Computed properties of CoPd3Ni2Si3 (P3m1)

This crystal was modelled from CoPt3Ni2Si3 (P3m1; itself made from NiSi2 by substitution) by replacing Pt by Pd.

r2SCAN: meta-GGA DFT (VASP), gave the structure
PBEsol: plane-wave DFT (VASP), relaxed for itself
MACE-MPA-0: machine-learned potential, relaxed for itself

Computing times, on virtual CPUs of a shared Intel Xeon server
Method | k-points | One run
r2SCAN (VASP) | 9×9×3 | 3.2 min on 2 CPUs
PBEsol (VASP) | 9×9×3 | 83 s on 1 CPU
TPSS (VASP) | 9×9×3 | 7 min on 1 CPU
MACE-MPA-0 | n/a | under 1 s on 1 CPU
One run is the wall time to compute the 9-atom cell from scratch, at fixed geometry with those k-points, plus any analysis of its bands, orbitals and charges, which differs between methods.

A machine-learned potential finds that this structure, once disturbed, distorts and gains at least 139 meV per atom. The properties listed below are for a state with no moment on Co or Ni. The density of states is a broadened average over interpolated bands, and can be 20% or more from the value at the Fermi level itself.

The crystal is trigonal (P3m1). Its primitive cell in extended XYZ format, in Å:
9
Lattice="3.8026 0 0 -1.9013 3.2932 0 0 0 10.0923" pbc="T T T"
Si 1.901 1.098 0.252
Si 0 0 3.224
Si 0 0 7.399
Co 0 2.195 6.817
Ni 0 0 0.972
Ni 1.901 1.098 2.511
Pd 0 2.195 4.093
Pd 1.901 1.098 5.726
Pd 0 2.195 9.375

Method | Formation energy (eV/atom) | Volume per atom (Å³) | Density of states at E_F (states/eV per atom)
r2SCAN | −0.223 | 14.04 | 0.39
PBEsol | −0.303 | 13.76 | 0.42
MACE-MPA-0 | −0.274 | 14.76 | n/a

It has no band gap in r2SCAN, and the states at the Fermi level are mainly Co d, Pd d and Ni d.

At 0 K, MACE-MPA-0 finds it unstable against strain.